Relaxed structures: Co6BGe2

In Co6BGe2, every Ge atom was replaced by Ga, Sn or Pb. Each began in the structure of Co6BGe2, and the atoms and the lattice relaxed within its symmetry.

Co6BGe2 (P-62m), spin-polarized, relaxed in PBEsol (GPAW):
{"group": "P-62m", "cell": {"a": 6.33, "c": 2.71}, "sites": [["B", "1b", 0, 0, 0.5], ["Co", "3f", 0, 0.2396, 0], ["Co", "3g", 0, 0.6179, 0.5], ["Ge", "2c", "1/3", "2/3", 0]]}

Co6BGa2 (P-62m), spin-polarized, relaxed in r2SCAN (VASP) (doubtful):
{"group": "P-62m", "cell": {"a": 6.387, "c": 2.77}, "sites": [["B", "1b", 0, 0, 0.5], ["Co", "3f", 0, 0.238, 0], ["Co", "3g", 0, 0.6322, 0.5], ["Ga", "2c", "1/3", "2/3", 0]]}

Co6BSn2 (P-62m), spin-polarized, relaxed in r2SCAN (VASP) (doubtful):
{"group": "P-62m", "cell": {"a": 6.701, "c": 2.929}, "sites": [["B", "1b", 0, 0, 0.5], ["Co", "3f", 0, 0.2186, 0], ["Co", "3g", 0, 0.6569, 0.5], ["Sn", "2c", "1/3", "2/3", 0]]}

Co6BSn2 (P-62m), held on the lattice of Co6BGe2, spin-polarized, relaxed in PBEsol (GPAW):
{"group": "P-62m", "cell": {"a": 6.331, "c": 2.71}, "sites": [["B", "1b", 0, 0, 0.5], ["Co", "3f", 0, 0.231, 0], ["Co", "3g", 0, 0.6418, 0.5], ["Sn", "2c", "1/3", "2/3", 0]]}

Co6BSn2 (P-62m), held on the lattice of Co6BGe2, spin-polarized, relaxed in r2SCAN (VASP) (doubtful):
{"group": "P-62m", "cell": {"a": 6.323, "c": 2.767}, "sites": [["B", "1b", 0, 0, 0.5], ["Co", "3f", 0, 0.2306, 0], ["Co", "3g", 0, 0.6466, 0.5], ["Sn", "2c", "1/3", "2/3", 0]]}
